Relaxed structures: Ge3BiGaTe6

In Ge3BiGaTe6, every Bi atom was replaced by Sc, In or Sb. Each began in the structure of Ge3BiGaTe6, and the atoms and the lattice relaxed within its symmetry.

Ge3BiGaTe6 (R3m), relaxed in r2SCAN+rVV10 (our DFT code):
{"group": "R3m", "cell": {"a": 4.15, "c": 63.305}, "sites": [["Bi", "3a", 0, 0, 0.0005], ["Ga", "3a", 0, 0, 0.7295], ["Ge", "3a", 0, 0, 0.2706], ["Ge", "3a", 0, 0, 0.4529], ["Ge", "3a", 0, 0, 0.5458], ["Te", "3a", 0, 0, 0.0848], ["Te", "3a", 0, 0, 0.19], ["Te", "3a", 0, 0, 0.367], ["Te", "3a", 0, 0, 0.6368], ["Te", "3a", 0, 0, 0.8089], ["Te", "3a", 0, 0, 0.9141]]}

Ge3BiGaTe6 (R3m), relaxed in rVV10 (our DFT code):
{"group": "R3m", "cell": {"a": 4.262, "c": 64.208}, "sites": [["Bi", "3a", 0, 0, 0.0007], ["Ga", "3a", 0, 0, 0.7302], ["Ge", "3a", 0, 0, 0.27], ["Ge", "3a", 0, 0, 0.4546], ["Ge", "3a", 0, 0, 0.5442], ["Te", "3a", 0, 0, 0.0855], ["Te", "3a", 0, 0, 0.1884], ["Te", "3a", 0, 0, 0.3664], ["Te", "3a", 0, 0, 0.6371], ["Te", "3a", 0, 0, 0.8106], ["Te", "3a", 0, 0, 0.9134]]}

Ge3BiGaTe6 (R3m), relaxed in vdW-DF3-opt1 (Quantum ESPRESSO):
{"group": "R3m", "cell": {"a": 4.164, "c": 61.895}, "sites": [["Bi", "3a", 0, 0, 0.9996], ["Ga", "3a", 0, 0, 0.2695], ["Ge", "3a", 0, 0, 0.4551], ["Ge", "3a", 0, 0, 0.5456], ["Ge", "3a", 0, 0, 0.7302], ["Te", "3a", 0, 0, 0.0877], ["Te", "3a", 0, 0, 0.1888], ["Te", "3a", 0, 0, 0.3645], ["Te", "3a", 0, 0, 0.633], ["Te", "3a", 0, 0, 0.8118], ["Te", "3a", 0, 0, 0.9132]]}

Ge3BiGaTe6 (R3m), relaxed in LDA (CP2K):
{"group": "R3m", "cell": {"a": 4.122, "c": 61.312}, "sites": [["Bi", "3a", 0, 0, 0.9996], ["Ga", "3a", 0, 0, 0.2698], ["Ge", "3a", 0, 0, 0.4547], ["Ge", "3a", 0, 0, 0.5462], ["Ge", "3a", 0, 0, 0.7298], ["Te", "3a", 0, 0, 0.0874], ["Te", "3a", 0, 0, 0.1893], ["Te", "3a", 0, 0, 0.3647], ["Te", "3a", 0, 0, 0.6327], ["Te", "3a", 0, 0, 0.8114], ["Te", "3a", 0, 0, 0.9134]]}

Ge3ScGaTe6 (R3m), relaxed in rVV10 (our DFT code):
{"group": "R3m", "cell": {"a": 4.163, "c": 65.059}, "sites": [["Ga", "3a", 0, 0, 0.2714], ["Ge", "3a", 0, 0, 0.455], ["Ge", "3a", 0, 0, 0.5465], ["Ge", "3a", 0, 0, 0.7279], ["Sc", "3a", 0, 0, 0.9991], ["Te", "3a", 0, 0, 0.0848], ["Te", "3a", 0, 0, 0.1901], ["Te", "3a", 0, 0, 0.3582], ["Te", "3a", 0, 0, 0.6387], ["Te", "3a", 0, 0, 0.8112], ["Te", "3a", 0, 0, 0.9159]]}

Ge3ScGaTe6 (R3m), relaxed in LDA (CP2K):
{"group": "R3m", "cell": {"a": 4.025, "c": 62.301}, "sites": [["Ga", "3a", 0, 0, 0.7284], ["Ge", "3a", 0, 0, 0.2722], ["Ge", "3a", 0, 0, 0.4524], ["Ge", "3a", 0, 0, 0.546], ["Sc", "3a", 0, 0, 0.0008], ["Te", "3a", 0, 0, 0.0849], ["Te", "3a", 0, 0, 0.1891], ["Te", "3a", 0, 0, 0.3623], ["Te", "3a", 0, 0, 0.6408], ["Te", "3a", 0, 0, 0.8097], ["Te", "3a", 0, 0, 0.9144]]}

Ge3InGaTe6 (R3m), relaxed in rVV10 (our DFT code):
{"group": "R3m", "cell": {"a": 4.235, "c": 63.286}, "sites": [["Ga", "3a", 0, 0, 0.2726], ["Ge", "3a", 0, 0, 0.4548], ["Ge", "3a", 0, 0, 0.5468], ["Ge", "3a", 0, 0, 0.7276], ["In", "3a", 0, 0, 0.9993], ["Te", "3a", 0, 0, 0.0846], ["Te", "3a", 0, 0, 0.1905], ["Te", "3a", 0, 0, 0.3594], ["Te", "3a", 0, 0, 0.6358], ["Te", "3a", 0, 0, 0.8112], ["Te", "3a", 0, 0, 0.9165]]}

Ge3InGaTe6 (R3m), relaxed in LDA (CP2K):
{"group": "R3m", "cell": {"a": 4.106, "c": 60.272}, "sites": [["Ga", "3a", 0, 0, 0.7274], ["Ge", "3a", 0, 0, 0.2725], ["Ge", "3a", 0, 0, 0.4526], ["Ge", "3a", 0, 0, 0.5464], ["In", "3a", 0, 0, 0.0004], ["Te", "3a", 0, 0, 0.0843], ["Te", "3a", 0, 0, 0.1891], ["Te", "3a", 0, 0, 0.3646], ["Te", "3a", 0, 0, 0.6394], ["Te", "3a", 0, 0, 0.8098], ["Te", "3a", 0, 0, 0.9146]]}

Ge3SbGaTe6 (R3m), relaxed in rVV10 (our DFT code) (doubtful: two programs disagree under rVV10):
{"group": "R3m", "cell": {"a": 4.238, "c": 64.093}, "sites": [["Ga", "3a", 0, 0, 0.2708], ["Ge", "3a", 0, 0, 0.4552], ["Ge", "3a", 0, 0, 0.5458], ["Ge", "3a", 0, 0, 0.729], ["Sb", "3a", 0, 0, 0.9992], ["Te", "3a", 0, 0, 0.0858], ["Te", "3a", 0, 0, 0.1897], ["Te", "3a", 0, 0, 0.3617], ["Te", "3a", 0, 0, 0.635], ["Te", "3a", 0, 0, 0.8113], ["Te", "3a", 0, 0, 0.9154]]}

Ge3SbGaTe6 (R3m), relaxed in vdW-DF3-opt1 (Quantum ESPRESSO):
{"group": "R3m", "cell": {"a": 4.142, "c": 61.684}, "sites": [["Ga", "3a", 0, 0, 0.2706], ["Ge", "3a", 0, 0, 0.4546], ["Ge", "3a", 0, 0, 0.5464], ["Ge", "3a", 0, 0, 0.729], ["Sb", "3a", 0, 0, 0.9994], ["Te", "3a", 0, 0, 0.0868], ["Te", "3a", 0, 0, 0.1893], ["Te", "3a", 0, 0, 0.3631], ["Te", "3a", 0, 0, 0.6343], ["Te", "3a", 0, 0, 0.8116], ["Te", "3a", 0, 0, 0.9141]]}

Ge3SbGaTe6 (R3m), relaxed in LDA (CP2K):
{"group": "R3m", "cell": {"a": 4.103, "c": 61.088}, "sites": [["Ga", "3a", 0, 0, 0.7291], ["Ge", "3a", 0, 0, 0.2713], ["Ge", "3a", 0, 0, 0.4533], ["Ge", "3a", 0, 0, 0.546], ["Sb", "3a", 0, 0, 0.0005], ["Te", "3a", 0, 0, 0.0857], ["Te", "3a", 0, 0, 0.189], ["Te", "3a", 0, 0, 0.3657], ["Te", "3a", 0, 0, 0.6365], ["Te", "3a", 0, 0, 0.8104], ["Te", "3a", 0, 0, 0.9134]]}

Ge3InGaTe6 (R3m), held on the lattice of Ge3BiGaTe6, relaxed in r2SCAN+rVV10 (our DFT code) (doubtful: two programs disagree under rVV10):
{"group": "R3m", "cell": {"a": 4.15, "c": 63.274}, "sites": [["Ga", "3a", 0, 0, 0.2736], ["Ge", "3a", 0, 0, 0.453], ["Ge", "3a", 0, 0, 0.5491], ["Ge", "3a", 0, 0, 0.7266], ["In", "3a", 0, 0, 0.9992], ["Te", "3a", 0, 0, 0.083], ["Te", "3a", 0, 0, 0.1931], ["Te", "3a", 0, 0, 0.3585], ["Te", "3a", 0, 0, 0.6358], ["Te", "3a", 0, 0, 0.8089], ["Te", "3a", 0, 0, 0.9182]]}

Ge3InGaTe6 (R3m), held on the lattice of Ge3BiGaTe6, relaxed in rVV10 (our DFT code) (doubtful: two programs disagree under rVV10):
{"group": "R3m", "cell": {"a": 4.262, "c": 64.193}, "sites": [["Ga", "3a", 0, 0, 0.7271], ["Ge", "3a", 0, 0, 0.2726], ["Ge", "3a", 0, 0, 0.4529], ["Ge", "3a", 0, 0, 0.5453], ["In", "3a", 0, 0, 0.0007], ["Te", "3a", 0, 0, 0.0828], ["Te", "3a", 0, 0, 0.1893], ["Te", "3a", 0, 0, 0.364], ["Te", "3a", 0, 0, 0.6412], ["Te", "3a", 0, 0, 0.8089], ["Te", "3a", 0, 0, 0.9161]]}

Ge3InGaTe6 (R3m), held on the lattice of Ge3BiGaTe6, relaxed in LDA (CP2K):
{"group": "R3m", "cell": {"a": 4.122, "c": 61.303}, "sites": [["Ga", "3a", 0, 0, 0.7269], ["Ge", "3a", 0, 0, 0.2729], ["Ge", "3a", 0, 0, 0.452], ["Ge", "3a", 0, 0, 0.5468], ["In", "3a", 0, 0, 0.0005], ["Te", "3a", 0, 0, 0.0834], ["Te", "3a", 0, 0, 0.19], ["Te", "3a", 0, 0, 0.3643], ["Te", "3a", 0, 0, 0.64], ["Te", "3a", 0, 0, 0.8088], ["Te", "3a", 0, 0, 0.9155]]}
